Relaxed structures: LaLuO3

Biaxial strain was applied to LaLuO3 in the (010) plane. Positive strain is tensile. Indices refer to the conventional cell of the ordered crystal (Pnma). The atoms and the rest of the lattice relaxed, so that the only stress is the imposed one.

LaLuO3 (Pnma), -0.8% biaxial strain in the (010) plane, relaxed in PBEsol (VASP):
{"group": "Pnma", "cell": {"a": 5.932, "b": 8.399, "c": 5.737}, "sites": [["La", "4c", 0.0508, 0.25, 0.9829], ["Lu", "4b", 0, 0, 0.5], ["O", "4c", 0.051, 0.75, 0.6218], ["O", "8d", 0.1973, 0.5668, 0.1953]]}

LaLuO3 (Pnma), +0.8% biaxial strain in the (010) plane, relaxed in PBEsol (VASP):
{"group": "Pnma", "cell": {"a": 6.027, "b": 8.27, "c": 5.829}, "sites": [["La", "4c", 0.0506, 0.25, 0.9858], ["Lu", "4b", 0, 0, 0.5], ["O", "4c", 0.0544, 0.75, 0.6247], ["O", "8d", 0.1957, 0.5648, 0.1945]]}

LaLuO3 (Pnma), +1.6% biaxial strain in the (010) plane, relaxed in PBEsol (VASP):
{"group": "Pnma", "cell": {"a": 6.075, "b": 8.2, "c": 5.876}, "sites": [["La", "4c", 0.0506, 0.25, 0.9879], ["Lu", "4b", 0, 0, 0.5], ["O", "4c", 0.0559, 0.75, 0.6258], ["O", "8d", 0.1942, 0.5635, 0.1934]]}

LaLuO3 (Pnma), +1.6% biaxial strain in the (010) plane, other dimensions held, relaxed in PBEsol (VASP):
{"group": "Pnma", "cell": {"a": 6.075, "b": 8.327, "c": 5.876}, "sites": [["La", "4c", 0.0496, 0.25, 0.9861], ["Lu", "4b", 0, 0, 0.5], ["O", "4c", 0.0556, 0.75, 0.6252], ["O", "8d", 0.1954, 0.5651, 0.1946]]}
